Crystal record: CoReSe4 (Cmmm)

This crystal was built from CoReO4 (Cmmm) by replacing O by Se.

Structure relaxed by r2SCAN in the program VASP. Also run on that structure: LAK (VASP). Relaxed separately: PBEsol (VASP) and the machine-learned potential PET-OMAD-S.

Computing times, on virtual CPUs of a shared Intel Xeon server
Method | k-points | One run
r2SCAN (VASP) | 6×6×10 | not given
r2SCAN (GPAW) | 6×6×10 | 4.1 min on 8 CPUs
PBEsol (VASP) | 6×6×10 | not given
MVS (VASP) | 6×6×10 | not given
LAK (VASP) | 6×6×10 | not given
PET-OMAD-S | n/a | under 1 s on 1 CPU
PBEsol+DMFT (w2dynamics) | 10×6×6 | not given
One run is the wall time to compute the 6-atom cell from scratch, at fixed geometry with those k-points, plus any analysis of its bands, orbitals and charges, which differs between methods. DMFT's k-points and times are for primitive cells, which can have fewer atoms, and one run covers its bands and all the iterations of its loop.

A machine-learned potential finds that this structure, once disturbed, distorts and gains at least 203 meV per atom. The properties listed below are for a state with no moment on Co. The density of states is a broadened average over interpolated bands, and can be 20% or more from the value at the Fermi level itself.

The crystal is orthorhombic (Cmmm). Its primitive cell in POSCAR format:
CoReSe4
1.0
3.9353 -3.992 0
3.9353 3.992 0
0 0 3.7479
Se Co Re
4 1 1
Direct
0.1889 0.1889 0.5
0.8111 0.8111 0.5
0.7011 0.2989 0
0.2989 0.7011 0
0 0 0
0.5 0.5 0.5

Property | r2SCAN | PBEsol | PET-OMAD-S | LAK
Formation energy (eV/atom) | −0.052 | −0.052 | n/a | n/a
Volume per atom (Å³) | 19.63 | 19.13 | 19.06 | n/a
Density of states at E_F (states/eV per atom) | 0.80 | 0.88 | n/a | 0.67

It has no band gap in r2SCAN, and the states at the Fermi level are mainly Se p, Re d and Co d. Dynamical mean-field theory (PBEsol+DMFT in w2dynamics; U = 8.1 eV and J = 0.88 eV on Co d; a static U of 3 eV on Se p) describes the paramagnet at 600 K. Such results depend on U and J, and some true Mott insulators stay metals. The paramagnet is a Fermi liquid. It has a mass enhancement of 1.1 and no large unscreened d moment.

At 0 K, PET-OMAD-S finds it unstable against strain.